Relaxed structures: IrGe

Superlattices of IrGe and RhGe were built with (010) interfaces. Each has n planes of Ir and then n of Rh, and n was varied. Each stands free: its atoms and lattice relaxed, so the two kinds of layer share one in-plane lattice. The two pure crystals are given unstrained, in the same structure.

IrGe (Pnma), relaxed in HSE06:
{"group": "Pnma", "cell": {"a": 5.624, "b": 3.425, "c": 6.366}, "sites": [["Ge", "4c", 0.1897, 0.25, 0.43], ["Ir", "4c", 0.0019, 0.25, 0.7935]]}

IrRhGe2 (Pmc21), 1 + 1 superlattice, relaxed in PBEsol:
{"group": "Pmc2_1", "cell": {"a": 3.385, "b": 6.356, "c": 5.62}, "sites": [["Ge", "2a", 0, 0.3222, 0.1918], ["Ge", "2b", 0.5, 0.1839, 0.809], ["Ir", "2a", 0, 0.0456, 0.5051], ["Rh", "2b", 0.5, 0.453, 0.4941]]}

IrRhGe2 (Pmc21), 1 + 1 superlattice, relaxed in HSE06 (doubtful: it relaxed to a cell whose proportions differ from the given one's by over 8%):
{"group": "Pmc2_1", "cell": {"a": 3.208, "b": 6.538, "c": 5.695}, "sites": [["Ge", "2a", 0, 0.3148, 0.192], ["Ge", "2b", 0.5, 0.1954, 0.8093], ["Ir", "2a", 0, 0.0471, 0.4991], ["Rh", "2b", 0.5, 0.4564, 0.4996]]}

IrRhGe2 (P21/c), 2 + 2 superlattice, relaxed in PBEsol:
{"group": "P2_1/c", "cell": {"a": 6.736, "b": 6.367, "c": 5.63, "beta": 90.02}, "sites": [["Ge", "4e", 0.1274, 0.5702, 0.1904], ["Ge", "4e", 0.3769, 0.0668, 0.3084], ["Ir", "4e", 0.1262, 0.2041, 0.0048], ["Rh", "4e", 0.3765, 0.7024, 0.4939]]}

IrRhGe2 (P21/c), 2 + 2 superlattice, relaxed in HSE06:
{"group": "P2_1/c", "cell": {"a": 6.66, "b": 6.408, "c": 5.651, "beta": 90.0}, "sites": [["Ge", "4e", 0.1274, 0.5669, 0.1905], ["Ge", "4e", 0.3766, 0.0653, 0.3082], ["Ir", "4e", 0.1252, 0.2056, 0.0026], ["Rh", "4e", 0.3757, 0.7041, 0.4967]]}

RhGe (Pnma), relaxed in r2SCAN:
{"group": "Pnma", "cell": {"a": 5.656, "b": 3.327, "c": 6.421}, "sites": [["Ge", "4c", 0.1925, 0.25, 0.434], ["Rh", "4c", 0.0043, 0.25, 0.796]]}

RhGe (Pnma), relaxed in HSE06:
{"group": "Pnma", "cell": {"a": 5.676, "b": 3.206, "c": 6.501}, "sites": [["Ge", "4c", 0.192, 0.25, 0.4403], ["Rh", "4c", 0.0024, 0.25, 0.7963]]}
